RbCr3NbO9 (Pmn21)

The starting structure is that of RbTi3NbO9 (Pmn21), with Ti replaced by Cr.

VASP relaxed the atoms and the lattice in PBE+U, with PBE PAW potentials (O, Cr_pv, Rb_sv, Nb_pv), a 520 eV cutoff, Gaussian smearing of 0.05 eV, U = 3.7 eV on Cr d and 6×4×2 k-points along the computed cell's own vectors. r2SCAN was run once at that geometry, with no U, from the same starting spins. Its potential for Cr has the 3p shell in the core. The spins are collinear and spin–orbit coupling is left out, so no moment has an orbital part. An atom's moment is the part within a sphere round it, so the atoms' moments needn't add up to the cell's. In a test, such moments on V to Ni lay typically 0.2 to 0.4 μB from measured ordered moments. In a test, a search of spin orders like the one below ended with antiparallel spins for three in four known antiferromagnets, and with parallel ones for seven in eight ferromagnets.

Computing times, on virtual CPUs of a shared server
Method | k-points | Work | Runs | Total CPU time
PBE+U (VASP) | 6×4×2 | 1 cell of 28 atoms, relaxed | 7 | 9.9 h
r2SCAN (VASP) | 6×4×2 | 1 cell of 28 atoms, fixed geometry | 1 | 3.1 h
A total includes any relaxation, mostly from another method's geometry, and further runs for band edges, spin states, other properties or references, whose cells and meshes can differ.

The PBE+U formation energy is against the pure elements, each relaxed by the same method but with no U on Cr. It includes the fitted corrections of Wang et al. (2021) that the Materials Project uses: −0.687 eV for each O and −1.999 eV for each Cr. In a test on known compounds, such values lay typically 0.05 eV per atom from measured enthalpies, and over 0.18 in one case of ten. It doesn't show whether the crystal is stable against other compounds.

The crystal is orthorhombic, Pmn21 (No. 31), with a = 3.933 Å, b = 6.246 Å, c = 14.854 Å. These and the sites are of the conventional cell, and the computed one has 28 atoms.

Element | Site | Position | Spin moment in PBE+U (μB) | Spin moment in r2SCAN (μB)
O | 2a | 0, 0.6448, 0.9917 | −0.05 | −0.02
O | 2a | 0, 0.6424, 0.5139 | −0.05 | −0.02
O | 2a | 0, 0.0658, 0.4167 | −0.08 | −0.06
O | 2a | 0, 0.0638, 0.0851 | −0.30 | −0.30
O | 2a | 0, 0.8430, 0.2473 | −0.03 | −0.02
O | 2a | 0, 0.4629, 0.3568 | −0.03 | −0.02
O | 2a | 0, 0.4788, 0.1440 | −0.23 | −0.17
O | 2a | 0, 0.2438, 0.9074 | −0.04 | −0.01
O | 2a | 0, 0.2397, 0.5932 | −0.15 | −0.13
Cr | 2a | 0, 0.3232, 0.4713 | 2.20 | 2.12
Cr | 2a | 0, 0.3218, 0.0371 | 2.23 | 2.10
Cr | 2a | 0, 0.7668, 0.1169 | 2.44 | 2.37
Rb | 2a | 0, 0.7610, 0.7498 | 0.00 | 0.00
Nb | 2a | 0, 0.7717, 0.3688 | 0.07 | 0.09

Net spin moment of the 28-atom cell: PBE+U gives 12.00 μB, r2SCAN gives 12.00 μB
Formation energy: PBE+U gives −2.281 eV/atom
Volume: PBE+U gives 13.03 Å³ per atom

In PBE+U the state given has parallel spins, and a gap at the computed k-points. Its spins started with sizes of 4 μB on Cr and 0.6 μB on Nb. The crystal was first relaxed from a start with parallel spins, and two other patterns of signs were then tried at that geometry. The first state is the one given. The nearest other had antiparallel spins that don't cancel, with a net moment of 4.00 μB for this cell, and lay 28 meV per atom of Cr above it. An order that wasn't tried may lie lower. The relaxation kept the symmetry of the atoms and their starting spins. Any distortions of under 0.02 Å were then averaged out.